Relaxed structures: CrO3

In CrO3, one O atom in 24 (site 3 of 3) was replaced by N, F or Cl. All runs used one cell of 32 atoms, in which the atoms and the lattice relaxed.

N substituting for O (site 3 of 3) in CrO3 (Ama2), 1 in 24, spin-polarized, relaxed in r2SCAN+rVV10:
32
Lattice="5.7065 -0.0064 -4.6992 5.7065 -0.0064 4.6992 0.0105 -8.2692 0" pbc="T T T"
O 5.706 -0.006 -4.065
Cr 4.286 -4.994 -2.445
Cr 7.138 -3.288 -2.445
O 2.863 -4.137 -1.908
O 5.712 -4.141 -1.906
O 8.56 -4.145 -1.908
O 4.275 -6.436 -1.835
O 7.148 -1.846 -1.835
O 7.201 -7.125 -1.515
O 4.223 -1.157 -1.515
Cr 1.418 -7.43 0.036
Cr 7.211 -7.357 0.037
Cr 4.213 -0.925 0.037
Cr 10.006 -0.853 0.036
N 5.706 -0.006 0.305
O 8.598 -8.273 0.575
O 1.434 -5.966 0.596
O 9.989 -2.316 0.596
O 2.826 -0.009 0.575
O 4.281 -5.097 0.678
O 9.993 -5.133 0.698
O 7.142 -3.185 0.678
O 1.43 -3.149 0.698
O 7.141 -5.983 0.795
O 4.282 -2.299 0.795
Cr 4.283 -4.973 2.233
Cr 7.141 -3.309 2.233
O 4.287 -6.419 2.837
O 5.712 -4.141 2.788
O 7.136 -1.864 2.837
O 7.081 -7.371 3.177
O 4.343 -0.911 3.177

N substituting for O (site 3 of 3) in CrO3 (Ama2), 1 in 24, spin-polarized, relaxed in rVV10:
32
Lattice="5.7724 -0.0057 -4.7863 5.7724 -0.0057 4.7863 0.0096 -8.3316 0" pbc="T T T"
O 5.772 -0.006 -4.159
Cr 4.336 -5.043 -2.482
Cr 7.218 -3.3 -2.482
O 2.895 -4.178 -1.938
O 5.777 -4.172 -1.942
O 8.66 -4.165 -1.938
O 4.332 -6.502 -1.847
O 7.222 -1.842 -1.847
O 7.301 -7.149 -1.56
O 4.254 -1.194 -1.56
Cr 1.434 -7.474 0.028
Cr 7.286 -7.414 0.013
Cr 4.269 -0.929 0.013
Cr 10.12 -0.869 0.028
N 5.772 -0.006 0.265
O 2.877 -8.33 0.565
O 1.445 -5.995 0.614
O 10.109 -2.348 0.614
O 8.677 -0.013 0.565
O 10.103 -5.194 0.725
O 4.323 -5.148 0.705
O 7.232 -3.195 0.705
O 1.451 -3.149 0.725
O 7.204 -6.033 0.811
O 4.35 -2.31 0.811
Cr 4.329 -5.015 2.284
Cr 7.226 -3.328 2.284
O 5.777 -4.172 2.842
O 4.331 -6.476 2.911
O 7.223 -1.867 2.911
O 7.164 -7.399 3.233
O 4.391 -0.944 3.233

F substituting for O (site 3 of 3) in CrO3 (Ama2), 1 in 24, spin-polarized, relaxed in r2SCAN+rVV10:
32
Lattice="5.68 0.0441 -4.6871 5.68 0.0441 4.6871 -0.0712 -8.2569 0" pbc="T T T"
O 5.68 0.044 -4.238
Cr 4.245 -4.964 -2.311
Cr 7.044 -3.205 -2.311
O 2.806 -4.132 -1.788
O 5.644 -4.084 -1.751
O 8.483 -4.037 -1.788
O 4.263 -6.415 -1.713
O 7.026 -1.754 -1.713
O 7.102 -7.041 -1.641
O 4.187 -1.128 -1.641
Cr 1.343 -7.404 -0.123
Cr 7.108 -7.211 -0.09
Cr 4.181 -0.957 -0.09
Cr 9.946 -0.764 -0.123
O 2.77 -8.225 0.443
F 5.68 0.044 0.397
O 8.519 0.056 0.443
O 1.336 -5.949 0.461
O 9.953 -2.22 0.461
O 7.154 -5.818 0.625
O 4.135 -2.351 0.625
O 4.209 -5.138 0.808
O 9.946 -5.025 0.822
O 1.343 -3.143 0.822
O 7.08 -3.031 0.808
Cr 4.218 -4.943 2.357
Cr 7.071 -3.226 2.357
O 5.644 -4.084 2.865
O 7.017 -7.27 3.003
O 4.228 -6.359 3.025
O 7.061 -1.809 3.025
O 4.272 -0.898 3.003

F substituting for O (site 3 of 3) in CrO3 (Ama2), 1 in 24, spin-polarized, relaxed in rVV10:
32
Lattice="5.7528 0.0489 -4.7674 5.7528 0.0489 4.7674 -0.0786 -8.3279 0" pbc="T T T"
O 5.753 0.049 -4.328
Cr 4.298 -5.015 -2.355
Cr 7.129 -3.215 -2.355
O 2.839 -4.174 -1.827
O 5.713 -4.115 -1.798
O 8.588 -4.056 -1.827
O 7.189 -7.085 -1.667
O 4.325 -6.479 -1.726
O 7.102 -1.751 -1.726
O 4.238 -1.145 -1.667
Cr 1.353 -7.454 -0.126
Cr 7.195 -7.267 -0.095
Cr 4.232 -0.963 -0.095
Cr 10.074 -0.776 -0.126
O 2.796 -8.3 0.444
F 5.753 0.049 0.406
O 8.631 0.07 0.444
O 1.346 -5.988 0.497
O 10.081 -2.242 0.497
O 7.234 -5.856 0.635
O 4.193 -2.374 0.635
O 4.255 -5.184 0.819
O 10.066 -5.089 0.835
O 1.361 -3.141 0.835
O 7.172 -3.046 0.819
Cr 4.267 -4.983 2.392
Cr 7.16 -3.247 2.392
O 5.713 -4.115 2.904
O 7.108 -7.292 3.058
O 4.273 -6.418 3.079
O 7.154 -1.812 3.079
O 4.319 -0.938 3.058

Cl substituting for O (site 3 of 3) in CrO3 (Ama2), 1 in 24, spin-polarized, relaxed in r2SCAN+rVV10:
32
Lattice="5.7612 0.0117 -4.8216 5.7612 0.0117 4.8216 -0.0194 -8.2247 0" pbc="T T T"
O 5.761 0.012 -4.518
Cr 4.335 -4.943 -2.401
Cr 7.168 -3.258 -2.401
O 2.868 -4.112 -1.932
O 8.635 -4.09 -1.932
O 4.313 -6.373 -1.763
O 5.752 -4.101 -1.818
O 7.19 -1.828 -1.763
O 7.106 -7.147 -1.695
O 4.397 -1.055 -1.695
Cr 7.37 -7.166 -0.158
Cr 4.133 -1.035 -0.158
Cr 1.403 -7.325 -0.148
Cr 10.1 -0.876 -0.148
O 8.723 -8.149 0.35
O 2.78 -0.052 0.35
O 7.456 -5.725 0.454
O 4.047 -2.476 0.454
O 1.425 -5.956 0.619
O 10.078 -2.245 0.619
O 4.383 -5.192 0.893
O 10.176 -5.082 0.871
O 1.327 -3.119 0.871
O 7.12 -3.009 0.893
Cl 5.761 0.012 0.95
Cr 4.32 -4.956 2.435
Cr 7.183 -3.245 2.435
O 5.752 -4.101 2.962
O 7.225 -7.025 3.134
O 4.289 -6.36 3.137
O 7.214 -1.841 3.137
O 4.278 -1.177 3.134

Cl substituting for O (site 3 of 3) in CrO3 (Ama2), 1 in 24, spin-polarized, relaxed in rVV10:
32
Lattice="5.824 0.0124 -4.8809 5.824 0.0124 4.8809 -0.0204 -8.3419 0" pbc="T T T"
O 5.824 0.012 -4.631
Cr 4.377 -5.013 -2.455
Cr 7.251 -3.304 -2.455
O 2.898 -4.169 -1.961
O 8.729 -4.148 -1.961
O 5.814 -4.159 -1.877
O 4.365 -6.461 -1.798
O 7.263 -1.856 -1.798
O 7.166 -7.305 -1.694
O 4.461 -1.012 -1.694
Cr 1.414 -7.396 -0.136
Cr 7.443 -7.294 -0.138
Cr 4.185 -1.024 -0.138
Cr 10.214 -0.921 -0.136
O 8.833 -8.228 0.345
O 2.795 -0.089 0.345
O 7.492 -5.812 0.44
O 4.136 -2.505 0.44
O 1.442 -6.06 0.736
O 10.186 -2.257 0.736
O 4.42 -5.25 0.878
O 10.258 -5.155 0.851
O 1.37 -3.162 0.851
O 7.207 -3.067 0.878
Cl 5.824 0.012 1.04
Cr 4.365 -5.027 2.446
Cr 7.263 -3.29 2.446
O 5.814 -4.159 2.982
O 4.335 -6.458 3.149
O 7.292 -1.86 3.149
O 7.321 -7.02 3.197
O 4.307 -1.297 3.197
